Relaxed structures: Ga3Al3N5As

Biaxial strain was applied to Ga3Al3N5As in the (010) plane. Positive strain is tensile. Indices refer to the conventional cell of the ordered crystal (Cm). The atoms and the rest of the lattice relaxed, so that the only stress is the imposed one.

Ga3Al3N5As (Cm), relaxed in PBE (VASP):
{"group": "Cm", "cell": {"a": 12.327, "b": 3.298, "c": 7.877, "beta": 105.72}, "sites": [["Al", "2a", 0.0503, 0, 0.6082], ["Al", "2a", 0.0955, 0, 0.1974], ["Al", "2a", 0.4133, 0, 0.2573], ["As", "2a", 0.2703, 0, 0.4004], ["Ga", "2a", 0.2189, 0.5, 0.9547], ["Ga", "2a", 0.2739, 0.5, 0.6057], ["Ga", "2a", 0.4441, 0, 0.8814], ["N", "2a", 0.0877, 0.5, 0.0687], ["N", "2a", 0.1371, 0.5, 0.6927], ["N", "2a", 0.3207, 0, 0.012], ["N", "2a", 0.4354, 0.5, 0.7426], ["N", "2a", 0.4929, 0.5, 0.3391]]}

Ga3Al3N5As (Cm), -2% biaxial strain in the (010) plane, relaxed in PBE (VASP):
{"group": "Cm", "cell": {"a": 12.08, "b": 3.35, "c": 7.719, "beta": 105.72}, "sites": [["Al", "2a", 0.0492, 0, 0.607], ["Al", "2a", 0.0976, 0, 0.197], ["Al", "2a", 0.4157, 0, 0.2564], ["As", "2a", 0.2733, 0, 0.4047], ["Ga", "2a", 0.2188, 0.5, 0.9549], ["Ga", "2a", 0.2724, 0.5, 0.6035], ["Ga", "2a", 0.4436, 0, 0.8793], ["N", "2a", 0.0881, 0.5, 0.0719], ["N", "2a", 0.1343, 0.5, 0.6916], ["N", "2a", 0.3189, 0, 0.01], ["N", "2a", 0.4357, 0.5, 0.7461], ["N", "2a", 0.4924, 0.5, 0.3375]]}

Ga3Al3N5As (Cm), -1% biaxial strain in the (010) plane, relaxed in PBE (VASP):
{"group": "Cm", "cell": {"a": 12.204, "b": 3.323, "c": 7.798, "beta": 105.72}, "sites": [["Al", "2a", 0.0497, 0, 0.6076], ["Al", "2a", 0.0965, 0, 0.1972], ["Al", "2a", 0.4144, 0, 0.257], ["As", "2a", 0.2717, 0, 0.4025], ["Ga", "2a", 0.2189, 0.5, 0.9548], ["Ga", "2a", 0.2731, 0.5, 0.6045], ["Ga", "2a", 0.4439, 0, 0.8804], ["N", "2a", 0.088, 0.5, 0.0702], ["N", "2a", 0.1358, 0.5, 0.6922], ["N", "2a", 0.3199, 0, 0.011], ["N", "2a", 0.4355, 0.5, 0.7443], ["N", "2a", 0.4927, 0.5, 0.3384]]}

Ga3Al3N5As (Cm), +1% biaxial strain in the (010) plane, relaxed in PBE (VASP):
{"group": "Cm", "cell": {"a": 12.45, "b": 3.269, "c": 7.955, "beta": 105.72}, "sites": [["Al", "2a", 0.0507, 0, 0.6087], ["Al", "2a", 0.0944, 0, 0.1972], ["Al", "2a", 0.4125, 0, 0.2573], ["As", "2a", 0.269, 0, 0.398], ["Ga", "2a", 0.2191, 0.5, 0.9547], ["Ga", "2a", 0.2746, 0.5, 0.6075], ["Ga", "2a", 0.4443, 0, 0.8824], ["N", "2a", 0.0873, 0.5, 0.0673], ["N", "2a", 0.1383, 0.5, 0.6931], ["N", "2a", 0.3215, 0, 0.013], ["N", "2a", 0.4352, 0.5, 0.741], ["N", "2a", 0.4931, 0.5, 0.3397]]}

Ga3Al3N5As (Cm), +2% biaxial strain in the (010) plane, relaxed in PBE (VASP):
{"group": "Cm", "cell": {"a": 12.573, "b": 3.244, "c": 8.034, "beta": 105.72}, "sites": [["Al", "2a", 0.0512, 0, 0.6093], ["Al", "2a", 0.0935, 0, 0.1972], ["Al", "2a", 0.4118, 0, 0.2573], ["As", "2a", 0.2679, 0, 0.3961], ["Ga", "2a", 0.2192, 0.5, 0.9548], ["Ga", "2a", 0.2753, 0.5, 0.6089], ["Ga", "2a", 0.4446, 0, 0.8833], ["N", "2a", 0.0869, 0.5, 0.0662], ["N", "2a", 0.1393, 0.5, 0.6934], ["N", "2a", 0.322, 0, 0.0139], ["N", "2a", 0.4351, 0.5, 0.7398], ["N", "2a", 0.4933, 0.5, 0.3399]]}

Ga3Al3N5As (Cm), +2% biaxial strain in the (010) plane, other dimensions held, relaxed in PBE (VASP):
{"group": "Cm", "cell": {"a": 12.573, "b": 3.298, "c": 8.034, "beta": 105.72}, "sites": [["Al", "2a", 0.0513, 0, 0.6096], ["Al", "2a", 0.0937, 0, 0.197], ["Al", "2a", 0.412, 0, 0.2575], ["As", "2a", 0.2683, 0, 0.3978], ["Ga", "2a", 0.2194, 0.5, 0.9545], ["Ga", "2a", 0.2753, 0.5, 0.6071], ["Ga", "2a", 0.4446, 0, 0.8829], ["N", "2a", 0.0871, 0.5, 0.0674], ["N", "2a", 0.1389, 0.5, 0.6928], ["N", "2a", 0.3216, 0, 0.0134], ["N", "2a", 0.4353, 0.5, 0.7413], ["N", "2a", 0.4925, 0.5, 0.3386]]}
